Crystal record: RuIr2Ge (Fm-3m)

RuIr2Ge was modelled from FeCo2Ge (Fm-3m) by replacing Co by Ir, then replacing Fe by Zn, then replacing Zn by Ru.

VASP relaxed the cell in PBEsol, with PBE PAW potentials (Ge_d, Ru_pv, Ir), a 500 eV cutoff, Gaussian smearing of 0.1 eV. That geometry also served for PBEsol+SOC (VASP). A copy was also relaxed with the machine-learned potential PET-OMat-S.

Computing times, on virtual CPUs of a shared Intel Xeon server
Method | k-points | One run
PBEsol (VASP) | 10×10×10 | not given
PBEsol+SOC (VASP) | 10×10×10 | not given
r2SCAN (GPAW) | 10×10×10 | 2.7 min on 6 CPUs
TM (VASP) | 10×10×10 | not given
G0W0@PBEsol (VASP) | 8×8×8 | not given
PET-OMat-S | n/a | under 1 s on 1 CPU
PBEsol+DMFT (w2dynamics) | 18×18×18 | not given
One run is the wall time to compute the 4-atom cell from scratch, at fixed geometry with those k-points, plus any analysis of its bands, orbitals and charges, which differs between methods. G0W0@PBEsol (VASP) takes its exchange and screening from every second k-point along each axis. DMFT's k-points and times are for primitive cells, which can have fewer atoms, and one run covers its bands and all the iterations of its loop.

A machine-learned potential finds that this structure, once disturbed, distorts and gains at least 413 meV per atom. The density of states is a broadened average over interpolated bands, and can be 20% or more from the value at the Fermi level itself. Bulk RuIr2Ge was computed with parallel spins. At its relaxed geometry under PBEsol, the lower of two antiparallel starts ends about 35 meV per magnetic atom higher, and no other order was tried.

Property | Method and value
Formation energy (eV/atom) | PBEsol gives 0.382, PET-OMat-S gives 0.373
Spin moment per atom (μB) | PBEsol gives 0.38, PBEsol+SOC gives 0.31
Volume per atom (Å³) | PBEsol gives 14.31, PET-OMat-S gives 14.93
Density of states at E_F (states/eV per atom) | PBEsol gives 1.75, PBEsol+SOC gives 1.64

It has no band gap in PBEsol, and the states at the Fermi level are mainly Ir d and Ru d. r2SCAN in the program GPAW disagrees on the spin moment per atom, giving 0.88 μB. TM in the program VASP disagrees on the spin moment per atom, giving 0.57 μB. The hybrid HSE06 in the program VASP has no result, as it failed a test of convergence. The hybrid HSE12 in the program VASP has no result, as it failed a test of convergence. Dynamical mean-field theory (PBEsol+DMFT in w2dynamics; U = 4.7 eV and J = 0.62 eV on Ru d) describes the paramagnet at 600 K. Such results depend on U and J. The paramagnet is a Fermi liquid. It has a mass enhancement of 1.3 and no large unscreened d moment.

At 0 K, PBEsol finds it unstable, with imaginary vibration at the zone centre (down to 104i cm⁻¹). In PBEsol it is unstable against its elements.

The crystal is cubic, Fm-3m (No. 225), with a = 6.118 Å. Its sites are Ru 4a (0, 0, 0); Ir 8c (1/4, 1/4, 1/4); Ge 4b (0, 0, 1/2).